Relaxed structures: C6H4Br2S

Hydrostatic pressure was applied to C6H4Br2S. The atoms and the lattice relaxed at each pressure.

C6H4Br2S (P21/c), relaxed in HSE06+D3 (VASP):
{"group": "P2_1/c", "cell": {"a": 9.714, "b": 7.396, "c": 11.575, "beta": 110.09}, "sites": [["Br", "4e", 0.099, 0.1952, 0.3477], ["Br", "4e", 0.2442, 0.06, 0.6991], ["C", "4e", 0.1959, 0.6891, 0.4919], ["C", "4e", 0.2223, 0.5823, 0.5937], ["C", "4e", 0.2726, 0.2076, 0.8365], ["C", "4e", 0.3267, 0.7474, 0.9791], ["C", "4e", 0.403, 0.2463, 0.9206], ["C", "4e", 0.4513, 0.6951, 0.5718], ["H", "4e", 0.0876, 0.7204, 0.4286], ["H", "4e", 0.1434, 0.5159, 0.626], ["H", "4e", 0.3311, 0.6635, 0.9039], ["H", "4e", 0.4, 0.168, 0.4959], ["S", "4e", 0.404, 0.5597, 0.6733]]}

C6H4Br2S (P21/c), relaxed in rVV10 (our DFT code):
{"group": "P2_1/c", "cell": {"a": 9.614, "b": 7.128, "c": 11.311, "beta": 109.82}, "sites": [["Br", "4e", 0.0893, 0.1877, 0.3452], ["Br", "4e", 0.2399, 0.0514, 0.6917], ["C", "4e", 0.192, 0.6882, 0.4905], ["C", "4e", 0.218, 0.576, 0.595], ["C", "4e", 0.2681, 0.2072, 0.8351], ["C", "4e", 0.3247, 0.7461, 0.9763], ["C", "4e", 0.4007, 0.2468, 0.9219], ["C", "4e", 0.452, 0.6936, 0.5707], ["H", "4e", 0.0822, 0.7221, 0.426], ["H", "4e", 0.1378, 0.5083, 0.6291], ["H", "4e", 0.3289, 0.6587, 0.8987], ["H", "4e", 0.3974, 0.1637, 0.4996], ["S", "4e", 0.4043, 0.5501, 0.6771]]}

C6H4Br2S (P21/c), relaxed in r2SCAN+D3(BJ) (our DFT code):
{"group": "P2_1/c", "cell": {"a": 9.638, "b": 7.118, "c": 11.404, "beta": 109.85}, "sites": [["Br", "4e", 0.0948, 0.191, 0.3475], ["Br", "4e", 0.2427, 0.0529, 0.6963], ["C", "4e", 0.1939, 0.6877, 0.4914], ["C", "4e", 0.22, 0.5762, 0.5946], ["C", "4e", 0.2708, 0.2067, 0.8365], ["C", "4e", 0.3253, 0.7467, 0.9775], ["C", "4e", 0.4024, 0.2465, 0.922], ["C", "4e", 0.4515, 0.6935, 0.571], ["H", "4e", 0.0848, 0.7208, 0.4278], ["H", "4e", 0.1407, 0.5081, 0.6281], ["H", "4e", 0.3298, 0.6597, 0.9011], ["H", "4e", 0.3992, 0.1647, 0.4986], ["S", "4e", 0.4041, 0.5514, 0.6753]]}

C6H4Br2S (P21/c), at 0.5 GPa, relaxed in HSE06+D3 (VASP):
{"group": "P2_1/c", "cell": {"a": 9.595, "b": 7.228, "c": 11.368, "beta": 110.11}, "sites": [["Br", "4e", 0.0954, 0.1927, 0.3484], ["Br", "4e", 0.2424, 0.0581, 0.697], ["C", "4e", 0.1914, 0.6874, 0.4904], ["C", "4e", 0.2192, 0.5784, 0.5942], ["C", "4e", 0.2711, 0.2081, 0.8372], ["C", "4e", 0.3231, 0.7472, 0.9764], ["C", "4e", 0.4032, 0.2472, 0.9229], ["C", "4e", 0.4498, 0.6946, 0.5703], ["H", "4e", 0.0814, 0.719, 0.4265], ["H", "4e", 0.14, 0.5103, 0.6277], ["H", "4e", 0.3267, 0.6619, 0.8993], ["H", "4e", 0.4006, 0.1658, 0.5], ["S", "4e", 0.4035, 0.5562, 0.6744]]}

C6H4Br2S (P21/c), at 0.5 GPa, relaxed in rVV10 (our DFT code):
{"group": "P2_1/c", "cell": {"a": 9.543, "b": 7.021, "c": 11.184, "beta": 110.06}, "sites": [["Br", "4e", 0.0881, 0.1858, 0.347], ["Br", "4e", 0.2394, 0.0513, 0.6913], ["C", "4e", 0.1875, 0.6878, 0.4894], ["C", "4e", 0.2154, 0.5744, 0.5955], ["C", "4e", 0.2683, 0.2083, 0.8369], ["C", "4e", 0.3203, 0.7456, 0.9737], ["C", "4e", 0.4023, 0.2483, 0.9247], ["C", "4e", 0.4497, 0.6942, 0.5689], ["H", "4e", 0.0761, 0.722, 0.4248], ["H", "4e", 0.1355, 0.5061, 0.6311], ["H", "4e", 0.3233, 0.6573, 0.8946], ["H", "4e", 0.3999, 0.1614, 0.5037], ["S", "4e", 0.4037, 0.549, 0.6776]]}

C6H4Br2S (P21/c), at 0.5 GPa, relaxed in r2SCAN+D3(BJ) (our DFT code):
{"group": "P2_1/c", "cell": {"a": 9.544, "b": 6.997, "c": 11.248, "beta": 109.99}, "sites": [["Br", "4e", 0.0924, 0.1888, 0.3484], ["Br", "4e", 0.2418, 0.0522, 0.6951], ["C", "4e", 0.1892, 0.6873, 0.4899], ["C", "4e", 0.2168, 0.5739, 0.5947], ["C", "4e", 0.2702, 0.2077, 0.8377], ["C", "4e", 0.3213, 0.7457, 0.9748], ["C", "4e", 0.4033, 0.2479, 0.9244], ["C", "4e", 0.4495, 0.6938, 0.5693], ["H", "4e", 0.0786, 0.7213, 0.4261], ["H", "4e", 0.1373, 0.5048, 0.6292], ["H", "4e", 0.3249, 0.6573, 0.8971], ["H", "4e", 0.4006, 0.1622, 0.5024], ["S", "4e", 0.4032, 0.5492, 0.6757]]}

C6H4Br2S (P21/c), at 1 GPa, relaxed in HSE06+D3 (VASP):
{"group": "P2_1/c", "cell": {"a": 9.522, "b": 7.092, "c": 11.232, "beta": 110.29}, "sites": [["Br", "4e", 0.0932, 0.191, 0.3493], ["Br", "4e", 0.2414, 0.0562, 0.6961], ["C", "4e", 0.1878, 0.6875, 0.4892], ["C", "4e", 0.2172, 0.5777, 0.595], ["C", "4e", 0.2703, 0.2086, 0.8383], ["C", "4e", 0.3199, 0.7463, 0.9739], ["C", "4e", 0.4037, 0.2487, 0.925], ["C", "4e", 0.4484, 0.6954, 0.5689], ["H", "4e", 0.0765, 0.7193, 0.4249], ["H", "4e", 0.138, 0.5093, 0.6299], ["H", "4e", 0.3226, 0.6605, 0.8952], ["H", "4e", 0.4017, 0.1628, 0.5033], ["S", "4e", 0.4032, 0.5557, 0.6755]]}

C6H4Br2S (P21/c), at 1 GPa, relaxed in rVV10 (our DFT code):
{"group": "P2_1/c", "cell": {"a": 9.487, "b": 6.936, "c": 11.083, "beta": 110.2}, "sites": [["Br", "4e", 0.087, 0.1845, 0.3481], ["Br", "4e", 0.2392, 0.0508, 0.6911], ["C", "4e", 0.1842, 0.6873, 0.4884], ["C", "4e", 0.2135, 0.5729, 0.5958], ["C", "4e", 0.2684, 0.2091, 0.8382], ["C", "4e", 0.3171, 0.7451, 0.9716], ["C", "4e", 0.4035, 0.2496, 0.9268], ["C", "4e", 0.448, 0.6947, 0.5674], ["H", "4e", 0.0717, 0.7218, 0.4238], ["H", "4e", 0.1338, 0.5041, 0.6324], ["H", "4e", 0.3191, 0.6562, 0.8914], ["H", "4e", 0.4017, 0.1593, 0.5069], ["S", "4e", 0.4033, 0.548, 0.678]]}

C6H4Br2S (P21/c), at 1 GPa, relaxed in r2SCAN+D3(BJ) (our DFT code):
{"group": "P2_1/c", "cell": {"a": 9.48, "b": 6.909, "c": 11.12, "beta": 110.19}, "sites": [["Br", "4e", 0.0906, 0.1871, 0.3494], ["Br", "4e", 0.2409, 0.0522, 0.6942], ["C", "4e", 0.1857, 0.6871, 0.489], ["C", "4e", 0.2151, 0.5727, 0.5953], ["C", "4e", 0.2698, 0.2088, 0.8389], ["C", "4e", 0.318, 0.745, 0.9726], ["C", "4e", 0.4042, 0.2493, 0.9267], ["C", "4e", 0.448, 0.6944, 0.5678], ["H", "4e", 0.0738, 0.7215, 0.4251], ["H", "4e", 0.1358, 0.5032, 0.6312], ["H", "4e", 0.3205, 0.656, 0.8934], ["H", "4e", 0.4022, 0.1599, 0.5059], ["S", "4e", 0.4032, 0.5483, 0.6764]]}

C6H4Br2S (P21/c), at 1.5 GPa, relaxed in HSE06+D3 (VASP):
{"group": "P2_1/c", "cell": {"a": 9.466, "b": 6.996, "c": 11.104, "beta": 110.44}, "sites": [["Br", "4e", 0.0912, 0.1896, 0.35], ["Br", "4e", 0.2402, 0.0552, 0.695], ["C", "4e", 0.1854, 0.6873, 0.4889], ["C", "4e", 0.2163, 0.576, 0.596], ["C", "4e", 0.2695, 0.2091, 0.8391], ["C", "4e", 0.3176, 0.7456, 0.9723], ["C", "4e", 0.404, 0.2497, 0.9266], ["C", "4e", 0.4477, 0.6956, 0.568], ["H", "4e", 0.0729, 0.7196, 0.4244], ["H", "4e", 0.1372, 0.5069, 0.632], ["H", "4e", 0.3194, 0.6585, 0.8925], ["H", "4e", 0.4026, 0.1608, 0.5061], ["S", "4e", 0.4038, 0.554, 0.6766]]}

C6H4Br2S (P21/c), at 1.5 GPa, relaxed in rVV10 (our DFT code):
{"group": "P2_1/c", "cell": {"a": 9.442, "b": 6.867, "c": 10.994, "beta": 110.32}, "sites": [["Br", "4e", 0.086, 0.1835, 0.349], ["Br", "4e", 0.239, 0.0504, 0.6908], ["C", "4e", 0.1817, 0.6868, 0.4877], ["C", "4e", 0.2123, 0.5716, 0.5962], ["C", "4e", 0.2683, 0.2097, 0.8393], ["C", "4e", 0.3147, 0.7447, 0.97], ["C", "4e", 0.4043, 0.2493, 0.4286], ["C", "4e", 0.4468, 0.695, 0.5663], ["H", "4e", 0.0683, 0.7216, 0.4231], ["H", "4e", 0.1327, 0.5024, 0.6338], ["H", "4e", 0.3159, 0.6553, 0.8887], ["H", "4e", 0.403, 0.1575, 0.5095], ["S", "4e", 0.4033, 0.5471, 0.6784]]}

C6H4Br2S (P21/c), at 1.5 GPa, relaxed in r2SCAN+D3(BJ) (our DFT code):
{"group": "P2_1/c", "cell": {"a": 9.428, "b": 6.831, "c": 11.022, "beta": 110.33}, "sites": [["Br", "4e", 0.0892, 0.1861, 0.3501], ["Br", "4e", 0.2406, 0.0518, 0.6937], ["C", "4e", 0.1829, 0.687, 0.4881], ["C", "4e", 0.2137, 0.5719, 0.5959], ["C", "4e", 0.2695, 0.2096, 0.8399], ["C", "4e", 0.3154, 0.7444, 0.9707], ["C", "4e", 0.4049, 0.2493, 0.4285], ["C", "4e", 0.4468, 0.6951, 0.5666], ["H", "4e", 0.07, 0.7217, 0.4242], ["H", "4e", 0.1345, 0.502, 0.6328], ["H", "4e", 0.3169, 0.655, 0.8904], ["H", "4e", 0.4035, 0.1579, 0.5087], ["S", "4e", 0.4032, 0.548, 0.6771]]}
